Relaxed structures: AlNbO4

A uniaxial stress strained AlNbO4 along [100]. Positive strain is tensile. Indices refer to the conventional cell of the ordered crystal (Pnc2). The atoms and the rest of the lattice relaxed, so that the only stress is the imposed one.

AlNbO4 (Pnc2), relaxed in vdW-DF-cx (VASP):
{"group": "Pnc2", "cell": {"a": 4.832, "b": 4.606, "c": 5.452}, "sites": [["Al", "2a", 0, 0, 0.0108], ["Nb", "2b", 0.5, 0, 0.3688], ["O", "4c", 0.1744, 0.2345, 0.2795], ["O", "4c", 0.318, 0.7164, 0.5568]]}

AlNbO4 (Pnc2), relaxed in TM (VASP):
{"group": "Pnc2", "cell": {"a": 4.819, "b": 4.616, "c": 5.443}, "sites": [["Al", "2a", 0, 0, 0.0098], ["Nb", "2b", 0.5, 0, 0.374], ["O", "4c", 0.1751, 0.2359, 0.2772], ["O", "4c", 0.3157, 0.7154, 0.5569]]}

AlNbO4 (Pnc2), relaxed in revPBE0 (our DFT code):
{"group": "Pnc2", "cell": {"a": 4.826, "b": 4.598, "c": 5.488}, "sites": [["Al", "2a", 0, 0, 0.0128], ["Nb", "2b", 0.5, 0, 0.367], ["O", "4c", 0.175, 0.2318, 0.2818], ["O", "4c", 0.319, 0.7179, 0.5543]]}

AlNbO4 (Pnc2), relaxed in LDA (SIESTA):
{"group": "Pnc2", "cell": {"a": 4.782, "b": 4.595, "c": 5.362}, "sites": [["Al", "2a", 0, 0, 0.0076], ["Nb", "2b", 0.5, 0, 0.3736], ["O", "4c", 0.1759, 0.2372, 0.2755], ["O", "4c", 0.3162, 0.7137, 0.56]]}

AlNbO4 (Pnc2), +0.8% uniaxial strain along [100], relaxed in HSE06 (our DFT code):
{"group": "Pnc2", "cell": {"a": 4.847, "b": 4.572, "c": 5.449}, "sites": [["Al", "2a", 0, 0, 0.0137], ["Nb", "2b", 0.5, 0, 0.366], ["O", "4c", 0.1749, 0.232, 0.2819], ["O", "4c", 0.3187, 0.7173, 0.5543]]}

AlNbO4 (Pnc2), +0.8% uniaxial strain along [100], relaxed in PBEsol (our DFT code):
{"group": "Pnc2", "cell": {"a": 4.86, "b": 4.586, "c": 5.441}, "sites": [["Al", "2a", 0, 0, 0.0128], ["Nb", "2b", 0.5, 0, 0.3671], ["O", "4c", 0.1745, 0.2331, 0.2807], ["O", "4c", 0.3181, 0.7164, 0.5554]]}

AlNbO4 (Pnc2), +0.8% uniaxial strain along [100], relaxed in r2SCAN (our DFT code):
{"group": "Pnc2", "cell": {"a": 4.859, "b": 4.587, "c": 5.455}, "sites": [["Al", "2a", 0, 0, 0.013], ["Nb", "2b", 0.5, 0, 0.3677], ["O", "4c", 0.1741, 0.2334, 0.281], ["O", "4c", 0.3172, 0.7163, 0.5547]]}

AlNbO4 (Pnc2), +0.8% uniaxial strain along [100], relaxed in vdW-DF-cx (VASP):
{"group": "Pnc2", "cell": {"a": 4.871, "b": 4.591, "c": 5.449}, "sites": [["Al", "2a", 0, 0, 0.0124], ["Nb", "2b", 0.5, 0, 0.3671], ["O", "4c", 0.1744, 0.2339, 0.2804], ["O", "4c", 0.3181, 0.7167, 0.556]]}

AlNbO4 (Pnc2), +0.8% uniaxial strain along [100], relaxed in TM (VASP):
{"group": "Pnc2", "cell": {"a": 4.858, "b": 4.601, "c": 5.44}, "sites": [["Al", "2a", 0, 0, 0.0114], ["Nb", "2b", 0.5, 0, 0.3724], ["O", "4c", 0.1749, 0.2353, 0.278], ["O", "4c", 0.3157, 0.7157, 0.5561]]}

AlNbO4 (Pnc2), +0.8% uniaxial strain along [100], relaxed in LDA (SIESTA):
{"group": "Pnc2", "cell": {"a": 4.821, "b": 4.578, "c": 5.363}, "sites": [["Al", "2a", 0, 0, 0.0092], ["Nb", "2b", 0.5, 0, 0.3716], ["O", "4c", 0.1757, 0.2365, 0.2766], ["O", "4c", 0.3162, 0.7141, 0.559]]}

AlNbO4 (Pnc2), +1.6% uniaxial strain along [100], relaxed in HSE06 (our DFT code):
{"group": "Pnc2", "cell": {"a": 4.885, "b": 4.558, "c": 5.444}, "sites": [["Al", "2a", 0, 0, 0.0152], ["Nb", "2b", 0.5, 0, 0.3645], ["O", "4c", 0.1749, 0.2314, 0.2827], ["O", "4c", 0.3189, 0.7175, 0.5535]]}

AlNbO4 (Pnc2), +1.6% uniaxial strain along [100], relaxed in PBEsol (our DFT code):
{"group": "Pnc2", "cell": {"a": 4.899, "b": 4.571, "c": 5.437}, "sites": [["Al", "2a", 0, 0, 0.0143], ["Nb", "2b", 0.5, 0, 0.3655], ["O", "4c", 0.1744, 0.2324, 0.2816], ["O", "4c", 0.3182, 0.7166, 0.5546]]}

AlNbO4 (Pnc2), +1.6% uniaxial strain along [100], relaxed in r2SCAN (our DFT code):
{"group": "Pnc2", "cell": {"a": 4.897, "b": 4.573, "c": 5.451}, "sites": [["Al", "2a", 0, 0, 0.0145], ["Nb", "2b", 0.5, 0, 0.3661], ["O", "4c", 0.1741, 0.2328, 0.2818], ["O", "4c", 0.3173, 0.7165, 0.554]]}

AlNbO4 (Pnc2), +1.6% uniaxial strain along [100], relaxed in vdW-DF-cx (VASP):
{"group": "Pnc2", "cell": {"a": 4.91, "b": 4.576, "c": 5.446}, "sites": [["Al", "2a", 0, 0, 0.0139], ["Nb", "2b", 0.5, 0, 0.3654], ["O", "4c", 0.1743, 0.2333, 0.2813], ["O", "4c", 0.3182, 0.7169, 0.5551]]}

AlNbO4 (Pnc2), +1.6% uniaxial strain along [100], relaxed in TM (VASP):
{"group": "Pnc2", "cell": {"a": 4.897, "b": 4.586, "c": 5.437}, "sites": [["Al", "2a", 0, 0, 0.0129], ["Nb", "2b", 0.5, 0, 0.3708], ["O", "4c", 0.1748, 0.2347, 0.2789], ["O", "4c", 0.3157, 0.7159, 0.5553]]}

AlNbO4 (Pnc2), +1.6% uniaxial strain along [100], relaxed in LDA (SIESTA):
{"group": "Pnc2", "cell": {"a": 4.859, "b": 4.561, "c": 5.362}, "sites": [["Al", "2a", 0, 0, 0.0109], ["Nb", "2b", 0.5, 0, 0.3697], ["O", "4c", 0.1755, 0.2357, 0.2777], ["O", "4c", 0.3163, 0.7144, 0.5581]]}

AlNbO4 (Pnc2), +2.4% uniaxial strain along [100], relaxed in HSE06 (our DFT code):
{"group": "Pnc2", "cell": {"a": 4.924, "b": 4.544, "c": 5.44}, "sites": [["Al", "2a", 0, 0, 0.0166], ["Nb", "2b", 0.5, 0, 0.363], ["O", "4c", 0.175, 0.2308, 0.2835], ["O", "4c", 0.3191, 0.7177, 0.5528]]}

AlNbO4 (Pnc2), +2.4% uniaxial strain along [100], relaxed in PBEsol (our DFT code):
{"group": "Pnc2", "cell": {"a": 4.937, "b": 4.557, "c": 5.434}, "sites": [["Al", "2a", 0, 0, 0.0158], ["Nb", "2b", 0.5, 0, 0.3637], ["O", "4c", 0.1744, 0.2318, 0.2826], ["O", "4c", 0.3184, 0.7168, 0.5537]]}

AlNbO4 (Pnc2), +2.4% uniaxial strain along [100], relaxed in r2SCAN (our DFT code):
{"group": "Pnc2", "cell": {"a": 4.936, "b": 4.559, "c": 5.447}, "sites": [["Al", "2a", 0, 0, 0.0159], ["Nb", "2b", 0.5, 0, 0.3645], ["O", "4c", 0.174, 0.2322, 0.2826], ["O", "4c", 0.3175, 0.7167, 0.5532]]}

AlNbO4 (Pnc2), +2.4% uniaxial strain along [100], relaxed in vdW-DF-cx (VASP):
{"group": "Pnc2", "cell": {"a": 4.949, "b": 4.561, "c": 5.443}, "sites": [["Al", "2a", 0, 0, 0.0153], ["Nb", "2b", 0.5, 0, 0.3636], ["O", "4c", 0.1742, 0.2327, 0.2823], ["O", "4c", 0.3183, 0.7171, 0.5543]]}

AlNbO4 (Pnc2), +2.4% uniaxial strain along [100], relaxed in TM (VASP):
{"group": "Pnc2", "cell": {"a": 4.935, "b": 4.571, "c": 5.435}, "sites": [["Al", "2a", 0, 0, 0.0144], ["Nb", "2b", 0.5, 0, 0.3692], ["O", "4c", 0.1747, 0.2341, 0.2798], ["O", "4c", 0.3158, 0.7162, 0.5544]]}

AlNbO4 (Pnc2), +2.4% uniaxial strain along [100], relaxed in revPBE0 (our DFT code):
{"group": "Pnc2", "cell": {"a": 4.942, "b": 4.558, "c": 5.471}, "sites": [["Al", "2a", 0, 0, 0.0172], ["Nb", "2b", 0.5, 0, 0.3628], ["O", "4c", 0.1753, 0.23, 0.2839], ["O", "4c", 0.3195, 0.7185, 0.5522]]}

AlNbO4 (Pnc2), +2.4% uniaxial strain along [100], relaxed in LDA (SIESTA):
{"group": "Pnc2", "cell": {"a": 4.897, "b": 4.545, "c": 5.363}, "sites": [["Al", "2a", 0, 0, 0.0125], ["Nb", "2b", 0.5, 0, 0.3676], ["O", "4c", 0.1751, 0.2349, 0.2789], ["O", "4c", 0.3165, 0.7148, 0.5571]]}

AlNbO4 (Pnc2), +2.4% uniaxial strain along [100], other dimensions held, relaxed in HSE06 (our DFT code):
{"group": "Pnc2", "cell": {"a": 4.924, "b": 4.585, "c": 5.455}, "sites": [["Al", "2a", 0, 0, 0.0167], ["Nb", "2b", 0.5, 0, 0.3635], ["O", "4c", 0.1753, 0.2293, 0.2838], ["O", "4c", 0.3196, 0.7176, 0.5522]]}

AlNbO4 (Pnc2), +2.4% uniaxial strain along [100], other dimensions held, relaxed in PBEsol (our DFT code):
{"group": "Pnc2", "cell": {"a": 4.937, "b": 4.601, "c": 5.445}, "sites": [["Al", "2a", 0, 0, 0.0158], ["Nb", "2b", 0.5, 0, 0.3643], ["O", "4c", 0.1746, 0.2302, 0.2829], ["O", "4c", 0.319, 0.7165, 0.5531]]}

AlNbO4 (Pnc2), +2.4% uniaxial strain along [100], other dimensions held, relaxed in r2SCAN (our DFT code):
{"group": "Pnc2", "cell": {"a": 4.936, "b": 4.601, "c": 5.459}, "sites": [["Al", "2a", 0, 0, 0.0159], ["Nb", "2b", 0.5, 0, 0.3651], ["O", "4c", 0.1743, 0.2307, 0.283], ["O", "4c", 0.318, 0.7166, 0.5526]]}

AlNbO4 (Pnc2), +2.4% uniaxial strain along [100], other dimensions held, relaxed in vdW-DF-cx (VASP):
{"group": "Pnc2", "cell": {"a": 4.949, "b": 4.606, "c": 5.452}, "sites": [["Al", "2a", 0, 0, 0.015], ["Nb", "2b", 0.5, 0, 0.3643], ["O", "4c", 0.1745, 0.2312, 0.2827], ["O", "4c", 0.3188, 0.7169, 0.5537]]}

AlNbO4 (Pnc2), +2.4% uniaxial strain along [100], other dimensions held, relaxed in TM (VASP):
{"group": "Pnc2", "cell": {"a": 4.935, "b": 4.616, "c": 5.443}, "sites": [["Al", "2a", 0, 0, 0.0142], ["Nb", "2b", 0.5, 0, 0.3699], ["O", "4c", 0.1751, 0.2326, 0.2802], ["O", "4c", 0.3163, 0.716, 0.5539]]}

AlNbO4 (Pnc2), +2.4% uniaxial strain along [100], other dimensions held, relaxed in LDA (SIESTA):
{"group": "Pnc2", "cell": {"a": 4.897, "b": 4.595, "c": 5.362}, "sites": [["Al", "2a", 0, 0, 0.012], ["Nb", "2b", 0.5, 0, 0.3686], ["O", "4c", 0.1755, 0.2333, 0.2792], ["O", "4c", 0.3171, 0.7142, 0.5565]]}
